Relaxed structures: MgZn5S5Te

One point defect at a time was put into MgZn5S5Te: Zn-on-Mg antisite; S-on-Te antisite. The perfect cell has 48 atoms. Its lattice was held, and the atoms relaxed.

MgZn5S5Te (P3m1), relaxed in HSE06:
{"group": "P3m1", "cell": {"a": 3.948, "c": 19.431}, "sites": [["Mg", "1a", 0, 0, 0.0159], ["S", "1a", 0, 0, 0.3756], ["S", "1b", "1/3", "2/3", 0.2172], ["S", "1b", "1/3", "2/3", 0.5345], ["S", "1c", "2/3", "1/3", 0.0586], ["S", "1c", "2/3", "1/3", 0.6927], ["Te", "1a", 0, 0, 0.8722], ["Zn", "1a", 0, 0, 0.4968], ["Zn", "1b", "1/3", "2/3", 0.3384], ["Zn", "1b", "1/3", "2/3", 0.6557], ["Zn", "1c", "2/3", "1/3", 0.1798], ["Zn", "1c", "2/3", "1/3", 0.8125]]}

A neutral Zn-on-Mg antisite in MgZn5S5Te (P3m1), 48-atom cell, relaxed in HSE06:
{"group": "P3m1", "cell": {"a": 7.896, "c": 19.431}, "sites": [["Mg", "3d", 0.0009, 0.5005, 0.0156], ["S", "1a", 0, 0, 0.3755], ["S", "1b", "1/3", "2/3", 0.0589], ["S", "1b", "1/3", "2/3", 0.6925], ["S", "1c", "2/3", "1/3", 0.2151], ["S", "1c", "2/3", "1/3", 0.5355], ["S", "3d", 0.1666, 0.3331, 0.2169], ["S", "3d", 0.1666, 0.3333, 0.5346], ["S", "3d", 0.3257, 0.1628, 0.0568], ["S", "3d", 0.3321, 0.166, 0.694], ["S", "3d", 0.5003, 0.0006, 0.3753], ["Te", "1a", 0, 0, 0.8774], ["Te", "3d", 0.0005, 0.5003, 0.8722], ["Zn", "1a", 0, 0, 0.0159], ["Zn", "1a", 0, 0, 0.4968], ["Zn", "1b", "1/3", "2/3", 0.1798], ["Zn", "1b", "1/3", "2/3", 0.8122], ["Zn", "1c", "2/3", "1/3", 0.3369], ["Zn", "1c", "2/3", "1/3", 0.6572], ["Zn", "3d", 0.1664, 0.3329, 0.6559], ["Zn", "3d", 0.1666, 0.3332, 0.3382], ["Zn", "3d", 0.3302, 0.1651, 0.8142], ["Zn", "3d", 0.3314, 0.1657, 0.1783], ["Zn", "3d", 0.5003, 0.0006, 0.4969]]}

A neutral Zn-on-Mg antisite in MgZn5S5Te (P3m1), 48-atom cell, relaxed in PBEsol:
{"group": "P3m1", "cell": {"a": 7.804, "c": 19.247}, "sites": [["Mg", "3d", 0.001, 0.5005, 0.0152], ["S", "1a", 0, 0, 0.3757], ["S", "1b", "1/3", "2/3", 0.0606], ["S", "1b", "1/3", "2/3", 0.6914], ["S", "1c", "2/3", "1/3", 0.2155], ["S", "1c", "2/3", "1/3", 0.5356], ["S", "3d", 0.1665, 0.333, 0.2177], ["S", "3d", 0.1666, 0.3333, 0.5342], ["S", "3d", 0.3238, 0.1619, 0.058], ["S", "3d", 0.3316, 0.1658, 0.6933], ["S", "3d", 0.5004, 0.0008, 0.3755], ["Te", "1a", 0, 0, 0.8782], ["Te", "3d", 0.0005, 0.5002, 0.8709], ["Zn", "1a", 0, 0, 0.0166], ["Zn", "1a", 0, 0, 0.4969], ["Zn", "1b", "1/3", "2/3", 0.1811], ["Zn", "1b", "1/3", "2/3", 0.8104], ["Zn", "1c", "2/3", "1/3", 0.3371], ["Zn", "1c", "2/3", "1/3", 0.6572], ["Zn", "3d", 0.1664, 0.3328, 0.6553], ["Zn", "3d", 0.1666, 0.3332, 0.3386], ["Zn", "3d", 0.3284, 0.1642, 0.813], ["Zn", "3d", 0.3312, 0.1656, 0.1792], ["Zn", "3d", 0.5004, 0.0009, 0.4969]]}

A neutral Zn-on-Mg antisite in MgZn5S5Te (P3m1), 48-atom cell, relaxed in r2SCAN:
{"group": "P3m1", "cell": {"a": 7.856, "c": 19.333}, "sites": [["Mg", "3d", 0.001, 0.5005, 0.0155], ["S", "1a", 0, 0, 0.3756], ["S", "1b", "1/3", "2/3", 0.0597], ["S", "1b", "1/3", "2/3", 0.692], ["S", "1c", "2/3", "1/3", 0.2153], ["S", "1c", "2/3", "1/3", 0.5355], ["S", "3d", 0.1665, 0.333, 0.2173], ["S", "3d", 0.1666, 0.3333, 0.5344], ["S", "3d", 0.3248, 0.1624, 0.0574], ["S", "3d", 0.3318, 0.1659, 0.6937], ["S", "3d", 0.5003, 0.0007, 0.3754], ["Te", "1a", 0, 0, 0.8775], ["Te", "3d", 0.0005, 0.5003, 0.8714], ["Zn", "1a", 0, 0, 0.0162], ["Zn", "1a", 0, 0, 0.4969], ["Zn", "1b", "1/3", "2/3", 0.1805], ["Zn", "1b", "1/3", "2/3", 0.8113], ["Zn", "1c", "2/3", "1/3", 0.337], ["Zn", "1c", "2/3", "1/3", 0.6572], ["Zn", "3d", 0.1664, 0.3329, 0.6557], ["Zn", "3d", 0.1666, 0.3332, 0.3384], ["Zn", "3d", 0.3295, 0.1648, 0.8136], ["Zn", "3d", 0.3312, 0.1656, 0.1788], ["Zn", "3d", 0.5004, 0.0007, 0.4969]]}

A neutral Zn-on-Mg antisite in MgZn5S5Te (P3m1), 48-atom cell, relaxed in r2SCAN+D4:
{"group": "P3m1", "cell": {"a": 7.826, "c": 19.261}, "sites": [["Mg", "3d", 0.001, 0.5005, 0.0155], ["S", "1a", 0, 0, 0.3756], ["S", "1b", "1/3", "2/3", 0.0597], ["S", "1b", "1/3", "2/3", 0.6918], ["S", "1c", "2/3", "1/3", 0.2153], ["S", "1c", "2/3", "1/3", 0.5355], ["S", "3d", 0.1665, 0.333, 0.2173], ["S", "3d", 0.1666, 0.3333, 0.5344], ["S", "3d", 0.3248, 0.1624, 0.0574], ["S", "3d", 0.3318, 0.1659, 0.6935], ["S", "3d", 0.5004, 0.0007, 0.3754], ["Te", "1a", 0, 0, 0.8776], ["Te", "3d", 0.0005, 0.5002, 0.8715], ["Zn", "1a", 0, 0, 0.0162], ["Zn", "1a", 0, 0, 0.497], ["Zn", "1b", "1/3", "2/3", 0.1806], ["Zn", "1b", "1/3", "2/3", 0.8112], ["Zn", "1c", "2/3", "1/3", 0.337], ["Zn", "1c", "2/3", "1/3", 0.6572], ["Zn", "3d", 0.1664, 0.3329, 0.6556], ["Zn", "3d", 0.1666, 0.3332, 0.3385], ["Zn", "3d", 0.3294, 0.1647, 0.8134], ["Zn", "3d", 0.3312, 0.1656, 0.1789], ["Zn", "3d", 0.5004, 0.0008, 0.497]]}

A neutral S-on-Te antisite in MgZn5S5Te (P3m1), 48-atom cell, relaxed in HSE06:
{"group": "P3m1", "cell": {"a": 7.896, "c": 19.431}, "sites": [["Mg", "1a", 0, 0, 0.9999], ["Mg", "3d", 0.0004, 0.5002, 0.0161], ["S", "1a", 0, 0, 0.3758], ["S", "1a", 0, 0, 0.8679], ["S", "1b", "1/3", "2/3", 0.0591], ["S", "1b", "1/3", "2/3", 0.6928], ["S", "1c", "2/3", "1/3", 0.2137], ["S", "1c", "2/3", "1/3", 0.5382], ["S", "3d", 0.1663, 0.3326, 0.2165], ["S", "3d", 0.1665, 0.333, 0.5354], ["S", "3d", 0.3255, 0.1628, 0.0545], ["S", "3d", 0.3298, 0.1649, 0.697], ["S", "3d", 0.5005, 0.0011, 0.3756], ["Te", "3d", 0.0005, 0.5002, 0.8726], ["Zn", "1a", 0, 0, 0.4973], ["Zn", "1b", "1/3", "2/3", 0.1799], ["Zn", "1b", "1/3", "2/3", 0.8123], ["Zn", "1c", "2/3", "1/3", 0.3359], ["Zn", "1c", "2/3", "1/3", 0.661], ["Zn", "3d", 0.1658, 0.3316, 0.6569], ["Zn", "3d", 0.1665, 0.3331, 0.3381], ["Zn", "3d", 0.3121, 0.156, 0.8183], ["Zn", "3d", 0.3301, 0.1651, 0.1766], ["Zn", "3d", 0.5008, 0.0016, 0.4977]]}

A neutral S-on-Te antisite in MgZn5S5Te (P3m1), 48-atom cell, relaxed in PBEsol:
{"group": "P3m1", "cell": {"a": 7.804, "c": 19.247}, "sites": [["Mg", "1b", "1/3", "2/3", 0.9983], ["Mg", "3d", 0.3334, 0.1667, 0.0164], ["S", "1a", 0, 0, 0.2144], ["S", "1a", 0, 0, 0.5379], ["S", "1b", "1/3", "2/3", 0.3762], ["S", "1b", "1/3", "2/3", 0.8656], ["S", "1c", "2/3", "1/3", 0.061], ["S", "1c", "2/3", "1/3", 0.6919], ["S", "3d", 0.0002, 0.5001, 0.5351], ["S", "3d", 0.0008, 0.5004, 0.2175], ["S", "3d", 0.1683, 0.3366, 0.696], ["S", "3d", 0.1715, 0.343, 0.0562], ["S", "3d", 0.3321, 0.1661, 0.3759], ["Te", "3d", 0.3338, 0.1669, 0.8718], ["Zn", "1a", 0, 0, 0.3363], ["Zn", "1a", 0, 0, 0.6603], ["Zn", "1b", "1/3", "2/3", 0.4974], ["Zn", "1c", "2/3", "1/3", 0.1814], ["Zn", "1c", "2/3", "1/3", 0.8108], ["Zn", "3d", 0.0003, 0.5001, 0.3388], ["Zn", "3d", 0.0017, 0.5009, 0.6563], ["Zn", "3d", 0.1684, 0.3367, 0.1778], ["Zn", "3d", 0.1771, 0.3543, 0.8167], ["Zn", "3d", 0.3317, 0.1658, 0.4977]]}

A neutral S-on-Te antisite in MgZn5S5Te (P3m1), 48-atom cell, relaxed in r2SCAN:
{"group": "P3m1", "cell": {"a": 7.856, "c": 19.333}, "sites": [["Mg", "1a", 0, 0, 0.9995], ["Mg", "3d", 0.0004, 0.5002, 0.0163], ["S", "1a", 0, 0, 0.3759], ["S", "1a", 0, 0, 0.8668], ["S", "1b", "1/3", "2/3", 0.06], ["S", "1b", "1/3", "2/3", 0.6923], ["S", "1c", "2/3", "1/3", 0.2141], ["S", "1c", "2/3", "1/3", 0.538], ["S", "3d", 0.1663, 0.3326, 0.217], ["S", "3d", 0.1665, 0.333, 0.5352], ["S", "3d", 0.3251, 0.1625, 0.0553], ["S", "3d", 0.3298, 0.1649, 0.6965], ["S", "3d", 0.5006, 0.0011, 0.3758], ["Te", "3d", 0.0005, 0.5002, 0.872], ["Zn", "1a", 0, 0, 0.4974], ["Zn", "1b", "1/3", "2/3", 0.1807], ["Zn", "1b", "1/3", "2/3", 0.8115], ["Zn", "1c", "2/3", "1/3", 0.3361], ["Zn", "1c", "2/3", "1/3", 0.6607], ["Zn", "3d", 0.1658, 0.3316, 0.6566], ["Zn", "3d", 0.1665, 0.333, 0.3385], ["Zn", "3d", 0.3121, 0.1561, 0.8175], ["Zn", "3d", 0.33, 0.165, 0.1773], ["Zn", "3d", 0.5008, 0.0016, 0.4977]]}

A neutral S-on-Te antisite in MgZn5S5Te (P3m1), 48-atom cell, relaxed in r2SCAN+D4:
{"group": "P3m1", "cell": {"a": 7.826, "c": 19.261}, "sites": [["Mg", "1a", 0, 0, 0.9992], ["Mg", "3d", 0.0004, 0.5002, 0.0163], ["S", "1a", 0, 0, 0.376], ["S", "1a", 0, 0, 0.8668], ["S", "1b", "1/3", "2/3", 0.0601], ["S", "1b", "1/3", "2/3", 0.6922], ["S", "1c", "2/3", "1/3", 0.214], ["S", "1c", "2/3", "1/3", 0.5381], ["S", "3d", 0.1663, 0.3325, 0.2171], ["S", "3d", 0.1665, 0.3331, 0.5352], ["S", "3d", 0.3247, 0.1624, 0.0553], ["S", "3d", 0.3299, 0.1649, 0.6964], ["S", "3d", 0.5006, 0.0012, 0.3758], ["Te", "3d", 0.0005, 0.5002, 0.8722], ["Zn", "1a", 0, 0, 0.4974], ["Zn", "1b", "1/3", "2/3", 0.1808], ["Zn", "1b", "1/3", "2/3", 0.8114], ["Zn", "1c", "2/3", "1/3", 0.3361], ["Zn", "1c", "2/3", "1/3", 0.6608], ["Zn", "3d", 0.1658, 0.3316, 0.6565], ["Zn", "3d", 0.1665, 0.3331, 0.3385], ["Zn", "3d", 0.3122, 0.1561, 0.8174], ["Zn", "3d", 0.33, 0.165, 0.1773], ["Zn", "3d", 0.5008, 0.0017, 0.4978]]}
